Sc3AlN (P63/mmc)

This crystal was derived from Sc3AlO (P63/mmc) by replacing O by N.

Method
Structure relaxed by r2SCAN in our DFT code. Relaxed separately: the hybrid HSE06 (our DFT code) and PBEsol (our DFT code).

Computing times, on virtual CPUs of a shared Intel Xeon server
Method | k-points | One run
r2SCAN (our DFT code) | 6×6×6 | 77 s on 1 CPU
PBEsol (our DFT code) | 6×6×6 | 31 s on 1 CPU
MS-PBEl (VASP) | 6×6×6 | not given
r2SCAN+rVV10 (our DFT code) | 6×6×6 | 67 s on 2 CPUs
HSE06 (our DFT code) | 6×6×6 | 64 s on 6 CPUs
HSE12 (our DFT code) | 6×6×6 | 90 s on 4 CPUs
One run is the wall time to compute the 10-atom cell from scratch, at fixed geometry with those k-points, plus any analysis of its bands, orbitals and charges, which differs between methods.

The resistivity is only the part that phonons cause in a perfect, ordered crystal, by the Boltzmann equation with harmonic phonons and no thermal expansion. In tests, half of 74 compounds measured 1.1 to 2 times r2SCAN's value, or 1.2 to 2.1 times PBEsol's, in part from their defects. A quarter measured more, carbides often several times as much, and a few about a third less than was computed. The mean over directions is the inverse of the mean conductivity, and is near a polycrystal's value. HSE06 tends to make a metal's bands too wide and its moments too large, so a GGA is often nearer to measurement. The density of states is a broadened average over interpolated bands, and can be 20% or more from the value at the Fermi level itself.

Structure
{"space_group": "P63/mmc (No. 194)", "abc_angstrom": [6.208, 6.208, 5.309], "angles": [90, 90, 120], "sites": [["N", "2a", 0, 0, 0], ["Al", "2c", 0.3333, 0.6667, 0.25], ["Sc", "6h", 0.3214, 0.1607, 0.25]]}

Properties
Property | Method and value
Formation energy (eV/atom) | r2SCAN gives −1.096, HSE06 gives −1.062, PBEsol gives −1.044
Volume per atom (Å³) | r2SCAN gives 17.72, HSE06 gives 17.74, PBEsol gives 17.27
Resistivity from phonons at 300 K (mean over directions), in μΩ cm | r2SCAN gives 57.5
Bulk modulus (GPa) | HSE06 gives 88, PBEsol gives 87
Density of states at E_F (states/eV per atom) | r2SCAN gives 0.81, HSE06 gives 0.62, PBEsol gives 0.84

It has no band gap in r2SCAN, and the states at the Fermi level are mainly Sc d. It has none in HSE06 or HSE12 either.

Experiment
A sample of this composition has been made, with a cell that fits Pm-3m (Höglund et al., 2008).

Stability
At 0 K, r2SCAN finds no imaginary vibration in a supercell of 80 atoms.